Relaxed structures: Pb3SnSe4

In Pb3SnSe4, one Pb atom in 12 (site 1 of 2) was replaced by Na, Al or Au. All runs used one cell of 32 atoms, in which the atoms and the lattice relaxed.

Pb3SnSe4 (Cmmm), relaxed in PBEsol:
{"group": "Cmmm", "cell": {"a": 8.581, "b": 12.129, "c": 4.287}, "sites": [["Pb", "2a", 0, 0, 0], ["Pb", "4f", 0.25, 0.25, 0.5], ["Se", "4h", 0.2445, 0.5, 0.5], ["Se", "4i", 0, 0.2529, 0], ["Sn", "2b", 0, 0.5, 0]]}

Na substituting for Pb (site 1 of 2) in Pb3SnSe4 (Cmmm), 1 in 12, relaxed in PBEsol:
{"group": "Immm", "cell": {"a": 8.512, "b": 12.1, "c": 17.13}, "sites": [["Na", "2a", 0, 0, 0], ["Pb", "2c", 0, 0, 0.5], ["Pb", "4i", 0, 0, 0.2487], ["Pb", "16o", 0.2471, 0.2492, 0.1242], ["Se", "4g", 0, 0.2532, 0], ["Se", "4h", 0, 0.2539, 0.5], ["Se", "8l", 0, 0.2522, 0.2508], ["Se", "8m", 0.2428, 0.5, 0.3761], ["Se", "8m", 0.2457, 0.5, 0.125], ["Sn", "2b", 0, 0.5, 0.5], ["Sn", "2d", 0, 0.5, 0], ["Sn", "4j", 0, 0.5, 0.2532]]}

Al substituting for Pb (site 1 of 2) in Pb3SnSe4 (Cmmm), 1 in 12, relaxed in PBEsol:
{"group": "Imm2", "cell": {"a": 8.604, "b": 16.97, "c": 12.13}, "sites": [["Al", "2b", 0, 0.5, 0.0272], ["Pb", "2a", 0, 0, 0.9992], ["Pb", "4d", 0, 0.2553, 0.0006], ["Pb", "8e", 0.2485, 0.3762, 0.7514], ["Pb", "8e", 0.2498, 0.3745, 0.2454], ["Se", "2a", 0, 0, 0.247], ["Se", "2a", 0, 0, 0.7441], ["Se", "2b", 0, 0.5, 0.2321], ["Se", "2b", 0, 0.5, 0.7358], ["Se", "4d", 0, 0.2494, 0.2496], ["Se", "4d", 0, 0.2505, 0.7413], ["Se", "8e", 0.2146, 0.395, 0.9969], ["Se", "8e", 0.2396, 0.3724, 0.4968], ["Sn", "2a", 0, 0, 0.5004], ["Sn", "2b", 0, 0.5, 0.5064], ["Sn", "4d", 0, 0.2573, 0.5]]}

Au substituting for Pb (site 1 of 2) in Pb3SnSe4 (Cmmm), 1 in 12, relaxed in PBEsol:
32
Lattice="-8.5314 -0.0003 0.0005 4.265 -6.017 8.5587 4.2655 6.0183 8.5594" pbc="T T T"
Se -6.319 -0.001 2.188
Se -2.224 -0.001 2.187
Sn -4.272 -0.012 4.19
Se -4.272 -2.965 4.252
Pb -0.005 0.004 4.272
Se -4.272 2.965 4.282
Pb -2.133 -3.035 6.391
Pb 2.12 -3.035 6.39
Se -2.211 -0.007 6.465
Se 2.198 -0.007 6.465
Pb -2.167 3.031 6.453
Pb 2.155 3.03 6.453
Au 4.258 -5.908 8.545
Sn -0.006 -6.012 8.553
Se 4.259 -3.357 8.557
Se -0.006 -3.059 8.558
Sn 4.259 -0.329 8.55
Pb -0.007 -0.017 8.559
Se -0.006 3.042 8.558
Se 4.26 3.613 8.557
Pb -2.134 -3.034 10.721
Pb 2.121 -3.035 10.722
Se -2.21 -0.005 10.656
Se 2.196 -0.005 10.656
Pb -2.166 3.032 10.661
Pb 2.154 3.032 10.66
Pb -0.006 0.005 12.835
Se 4.259 2.965 12.835
Se 4.259 -2.964 12.865
Sn 4.259 -0.011 12.922
Se 2.213 0 14.931
Se 6.304 0 14.931
